Crystal record: NiIn2TiO6 (P-6m2)

This crystal was modelled from CoIn2TiO6 (P-6m2; itself made from InFeO3 by substitution) by replacing Co by Ni.

Method
Structure relaxed by LDA in the program VASP. Relaxed separately: the machine-learned potential PET-OMat-S.

Computing times, on virtual CPUs of a shared server
Method | k-points | One run
LDA (VASP) | 10×10×3 | 2.4 min on 1 CPU
r2SCAN (VASP) | 10×10×3 | 5.4 min on 4 CPUs
PET-OMat-S | n/a | under 1 s on 1 CPU
One run is the wall time to compute the 10-atom cell from scratch, at fixed geometry with those k-points, plus any analysis of its bands, orbitals and charges, which differs between methods.

A machine-learned potential finds that this structure, once disturbed, distorts and gains at least 20 meV per atom. The density of states is a broadened average over interpolated bands, and can be 20% or more from the value at the Fermi level itself. The properties listed below are for a state with no moment on Ni.

Structure
The crystal is hexagonal (P-6m2). Its primitive cell in extended XYZ format, in Å:
10
Lattice="3.3331 0 0 -1.6665 2.8865 0 0 0 11.5921" pbc="T T T"
O 1.667 0.962 5.796
O 1.667 0.962 0
O 0 1.924 1.841
O 0 0 7.727
O 0 1.924 9.751
O 0 0 3.865
Ti 0 0 5.796
Ni 0 1.924 0
In 1.667 0.962 2.702
In 1.667 0.962 8.89

Properties
Formation energy (eV/atom): LDA gives −2.104
Volume per atom (Å³): LDA gives 11.15, PET-OMat-S gives 12.29
Bulk modulus (GPa): PET-OMat-S gives 155
Density of states at E_F (states/eV per atom): LDA gives 0.15

It has no band gap in LDA, and the states at the Fermi level are mainly Ti d and Ni d.

Stability
At 0 K, PET-OMat-S finds it unstable, with imaginary vibration at the zone centre (down to 37i cm⁻¹).